Relaxed structures: SrWO4

Films of SrWO4 with (110) faces were cut to different thicknesses. Each has the bulk's composition, and bare surfaces. Indices refer to the conventional cell of the ordered crystal (Cmc21). The in-plane lattice was held at the bulk's, and all atoms relaxed.

The (110) surface of SrWO4 (Cmc21), 3.7 Å film, relaxed in PBEsol:
12
Lattice="5.6942 0 0 0 7.5261 0 0 0 16.1305" pbc="T T F"
O 5.421 6.361 6.697
O 1.585 3.011 7.024
Sr 3.07 5.34 7.022
O 2.802 0.274 7.141
O 4.32 2.978 7.309
W 2.875 1.978 7.7
W 0.027 6.542 8.43
O 1.473 5.542 8.822
O 5.649 0.72 8.99
Sr 0.223 3.18 9.108
O 4.432 5.509 9.107
O 2.574 2.159 9.434

The (110) surface of SrWO4 (Cmc21), 3.7 Å film, relaxed in r2SCAN:
12
Lattice="5.7527 0 0 0 7.5137 0 0 0 16.1305" pbc="T T F"
O 5.491 6.351 6.701
O 1.611 3.014 7.024
Sr 3.09 5.339 7.001
O 2.837 0.285 7.132
O 4.35 2.969 7.306
W 2.901 1.983 7.697
W 0.024 6.523 8.433
O 1.473 5.537 8.825
O 5.713 0.707 8.999
Sr 0.214 3.167 9.129
O 4.488 5.492 9.106
O 2.614 2.155 9.43

The (110) surface of SrWO4 (Cmc21), 7.5 Å film, relaxed in PBEsol:
24
Lattice="5.6942 0 0 0 7.5261 0 0 0 19.8683" pbc="T T F"
O 5.329 6.026 6.367
Sr 2.962 4.906 6.917
O 1.573 2.914 7.14
O 3.525 0.098 7.688
O 4.056 2.751 7.681
O 0.843 0.622 7.883
W 2.627 1.703 8.007
W 5.526 6.604 8.015
O 1.261 5.6 8.548
O 4.336 5.382 8.811
Sr 0.041 3.369 9.281
O 2.371 1.971 9.766
O 5.218 0.017 10.103
Sr 2.888 6.145 10.587
O 1.488 4.132 11.057
O 4.108 3.914 11.32
W 5.474 0.285 11.862
W 2.679 2.909 11.853
O 3.69 1.366 11.986
O 0.678 1.89 12.18
O 1.209 6.763 12.188
O 4.42 6.6 12.729
Sr 0.115 4.607 12.951
O 2.482 3.488 13.501
